Relaxed structures: RuIr

Films of RuIr with (110) faces were cut to different thicknesses. Each has the bulk's composition, and bare surfaces. Indices refer to the conventional cell of the ordered crystal (P4/mmm). On the cubic axes of the simpler crystal in which Ru and Ir aren't told apart, (110) is of the type {100}. The in-plane lattice was held at the bulk's, and all atoms relaxed.

The (110) surface of RuIr (P4/mmm), 3.8 Å film, relaxed in PBEsol (GPAW):
4
Lattice="3.8022 0 0 0 3.7903 0 0 0 14.8967" pbc="T T F"
Ir 1.901 0 6.607
Ru 0 1.895 6.602
Ru 0 0 8.295
Ir 1.901 1.895 8.289
